Relaxed structures: ZrGeO4

Biaxial strain was applied to ZrGeO4 in the (100) plane. Positive strain is tensile. The atoms and the rest of the lattice relaxed, so that the only stress is the imposed one.

ZrGeO4 (I41/a), relaxed in LDA (VASP):
{"group": "I4_1/a", "origin": 2, "cell": {"a": 4.859, "c": 10.443}, "sites": [["Ge", "4b", 0, 0.25, 0.625], ["O", "16f", 0.1765, 0.4825, 0.2905], ["Zr", "4a", 0, 0.25, 0.125]]}

ZrGeO4 (I41/a), -1.6% biaxial strain in the (100) plane, relaxed in HSE06 (our DFT code):
{"group": "C2/c", "cell": {"a": 6.84, "b": 10.385, "c": 4.784, "beta": 133.97}, "sites": [["Ge", "4e", 0, 0.3774, 0.25], ["O", "8f", 0.1699, 0.2924, 0.1529], ["O", "8f", 0.2344, 0.0421, 0.3107], ["Zr", "4e", 0, 0.1261, 0.75]]}

ZrGeO4 (I41/a), -1.6% biaxial strain in the (100) plane, relaxed in PBEsol (our DFT code):
{"group": "C2/c", "cell": {"a": 6.84, "b": 10.368, "c": 4.789, "beta": 133.88}, "sites": [["Ge", "4e", 0, 0.378, 0.25], ["O", "8f", 0.1718, 0.2914, 0.1547], ["O", "8f", 0.2343, 0.0409, 0.3076], ["Zr", "4e", 0, 0.1262, 0.75]]}

ZrGeO4 (I41/a), -1.6% biaxial strain in the (100) plane, relaxed in r2SCAN (our DFT code):
{"group": "C2/c", "cell": {"a": 6.855, "b": 10.425, "c": 4.794, "beta": 133.96}, "sites": [["Ge", "4e", 0, 0.3775, 0.25], ["O", "8f", 0.1698, 0.2925, 0.1531], ["O", "8f", 0.2346, 0.0423, 0.311], ["Zr", "4e", 0, 0.1261, 0.75]]}

ZrGeO4 (I41/a), -1.6% biaxial strain in the (100) plane, relaxed in LDA (VASP):
{"group": "C2/c", "cell": {"a": 6.82, "b": 10.275, "c": 4.781, "beta": 133.78}, "sites": [["Ge", "4e", 0, 0.3789, 0.25], ["O", "8f", 0.1738, 0.2899, 0.1566], ["O", "8f", 0.2341, 0.0391, 0.3039], ["Zr", "4e", 0, 0.1264, 0.75]]}

ZrGeO4 (I41/a), -0.8% biaxial strain in the (100) plane, relaxed in HSE06 (our DFT code):
{"group": "C2/c", "cell": {"a": 6.858, "b": 10.47, "c": 4.823, "beta": 134.5}, "sites": [["Ge", "4e", 0, 0.3761, 0.25], ["O", "8f", 0.1709, 0.2928, 0.154], ["O", "8f", 0.2338, 0.0427, 0.311], ["Zr", "4e", 0, 0.1255, 0.75]]}

ZrGeO4 (I41/a), -0.8% biaxial strain in the (100) plane, relaxed in PBEsol (our DFT code):
{"group": "C2/c", "cell": {"a": 6.862, "b": 10.453, "c": 4.828, "beta": 134.46}, "sites": [["Ge", "4e", 0, 0.3764, 0.25], ["O", "8f", 0.173, 0.2917, 0.1559], ["O", "8f", 0.2335, 0.0415, 0.3082], ["Zr", "4e", 0, 0.1256, 0.75]]}

ZrGeO4 (I41/a), -0.8% biaxial strain in the (100) plane, relaxed in r2SCAN (our DFT code):
{"group": "C2/c", "cell": {"a": 6.873, "b": 10.509, "c": 4.833, "beta": 134.49}, "sites": [["Ge", "4e", 0, 0.3762, 0.25], ["O", "8f", 0.1709, 0.2929, 0.1542], ["O", "8f", 0.234, 0.0428, 0.3113], ["Zr", "4e", 0, 0.1255, 0.75]]}

ZrGeO4 (I41/a), -0.8% biaxial strain in the (100) plane, relaxed in LDA (VASP):
{"group": "C2/c", "cell": {"a": 6.847, "b": 10.359, "c": 4.82, "beta": 134.41}, "sites": [["Ge", "4e", 0, 0.3768, 0.25], ["O", "8f", 0.1751, 0.2902, 0.1577], ["O", "8f", 0.2333, 0.0398, 0.3051], ["Zr", "4e", 0, 0.1257, 0.75]]}

ZrGeO4 (I41/a), +0.8% biaxial strain in the (100) plane, relaxed in HSE06 (our DFT code):
{"group": "C2/c", "cell": {"a": 6.873, "b": 10.639, "c": 4.832, "beta": 134.52}, "sites": [["Ge", "4e", 0, 0.124, 0.25], ["O", "8f", 0.1716, 0.206, 0.1543], ["O", "8f", 0.2334, 0.4561, 0.3101], ["Zr", "4e", 0, 0.3745, 0.75]]}

ZrGeO4 (I41/a), +0.8% biaxial strain in the (100) plane, relaxed in PBEsol (our DFT code):
{"group": "C2/c", "cell": {"a": 6.876, "b": 10.621, "c": 4.836, "beta": 134.48}, "sites": [["Ge", "4e", 0, 0.1238, 0.25], ["O", "8f", 0.1735, 0.2072, 0.1558], ["O", "8f", 0.233, 0.4573, 0.3075], ["Zr", "4e", 0, 0.3744, 0.75]]}

ZrGeO4 (I41/a), +0.8% biaxial strain in the (100) plane, relaxed in r2SCAN (our DFT code):
{"group": "C2/c", "cell": {"a": 6.887, "b": 10.679, "c": 4.842, "beta": 134.51}, "sites": [["Ge", "4e", 0, 0.124, 0.25], ["O", "8f", 0.1715, 0.206, 0.1545], ["O", "8f", 0.2337, 0.456, 0.3104], ["Zr", "4e", 0, 0.3745, 0.75]]}

ZrGeO4 (I41/a), +0.8% biaxial strain in the (100) plane, relaxed in LDA (VASP):
{"group": "C2/c", "cell": {"a": 6.861, "b": 10.526, "c": 4.827, "beta": 134.45}, "sites": [["Ge", "4e", 0, 0.1235, 0.25], ["O", "8f", 0.1753, 0.2088, 0.1571], ["O", "8f", 0.2325, 0.459, 0.3048], ["Zr", "4e", 0, 0.3744, 0.75]]}

ZrGeO4 (I41/a), +1.6% biaxial strain in the (100) plane, relaxed in HSE06 (our DFT code):
{"group": "C2/c", "cell": {"a": 6.873, "b": 10.723, "c": 4.803, "beta": 134.06}, "sites": [["Ge", "4e", 0, 0.1231, 0.25], ["O", "8f", 0.1713, 0.2054, 0.1535], ["O", "8f", 0.2336, 0.4554, 0.309], ["Zr", "4e", 0, 0.3739, 0.75]]}

ZrGeO4 (I41/a), +1.6% biaxial strain in the (100) plane, relaxed in PBEsol (our DFT code):
{"group": "C2/c", "cell": {"a": 6.872, "b": 10.706, "c": 4.806, "beta": 133.98}, "sites": [["Ge", "4e", 0, 0.1227, 0.25], ["O", "8f", 0.1729, 0.2065, 0.1547], ["O", "8f", 0.2332, 0.4568, 0.3064], ["Zr", "4e", 0, 0.3738, 0.75]]}

ZrGeO4 (I41/a), +1.6% biaxial strain in the (100) plane, relaxed in r2SCAN (our DFT code):
{"group": "C2/c", "cell": {"a": 6.886, "b": 10.764, "c": 4.812, "beta": 134.04}, "sites": [["Ge", "4e", 0, 0.1231, 0.25], ["O", "8f", 0.1712, 0.2053, 0.1537], ["O", "8f", 0.2339, 0.4554, 0.3094], ["Zr", "4e", 0, 0.3739, 0.75]]}

ZrGeO4 (I41/a), +1.6% biaxial strain in the (100) plane, relaxed in LDA (VASP):
{"group": "C2/c", "cell": {"a": 6.854, "b": 10.609, "c": 4.796, "beta": 133.93}, "sites": [["Ge", "4e", 0, 0.1222, 0.25], ["O", "8f", 0.1744, 0.2081, 0.1556], ["O", "8f", 0.2326, 0.4585, 0.3036], ["Zr", "4e", 0, 0.3738, 0.75]]}

ZrGeO4 (I41/a), +1.6% biaxial strain in the (100) plane, other dimensions held, relaxed in HSE06 (our DFT code):
{"group": "C2/c", "cell": {"a": 6.931, "b": 10.723, "c": 4.862, "beta": 134.55}, "sites": [["Ge", "4e", 0, 0.1243, 0.25], ["O", "8f", 0.1715, 0.2051, 0.1537], ["O", "8f", 0.233, 0.455, 0.3099], ["Zr", "4e", 0, 0.3744, 0.75]]}

ZrGeO4 (I41/a), +1.6% biaxial strain in the (100) plane, other dimensions held, relaxed in PBEsol (our DFT code):
{"group": "C2/c", "cell": {"a": 6.938, "b": 10.706, "c": 4.867, "beta": 134.55}, "sites": [["Ge", "4e", 0, 0.1242, 0.25], ["O", "8f", 0.1734, 0.2062, 0.1551], ["O", "8f", 0.2325, 0.4563, 0.3075], ["Zr", "4e", 0, 0.3745, 0.75]]}

ZrGeO4 (I41/a), +1.6% biaxial strain in the (100) plane, other dimensions held, relaxed in r2SCAN (our DFT code):
{"group": "C2/c", "cell": {"a": 6.946, "b": 10.764, "c": 4.873, "beta": 134.55}, "sites": [["Ge", "4e", 0, 0.1243, 0.25], ["O", "8f", 0.1715, 0.205, 0.154], ["O", "8f", 0.2333, 0.455, 0.3103], ["Zr", "4e", 0, 0.3744, 0.75]]}

ZrGeO4 (I41/a), +1.6% biaxial strain in the (100) plane, other dimensions held, relaxed in LDA (VASP):
{"group": "C2/c", "cell": {"a": 6.927, "b": 10.609, "c": 4.859, "beta": 134.55}, "sites": [["Ge", "4e", 0, 0.1242, 0.25], ["O", "8f", 0.1751, 0.2078, 0.1561], ["O", "8f", 0.2318, 0.4579, 0.3051], ["Zr", "4e", 0, 0.3745, 0.75]]}
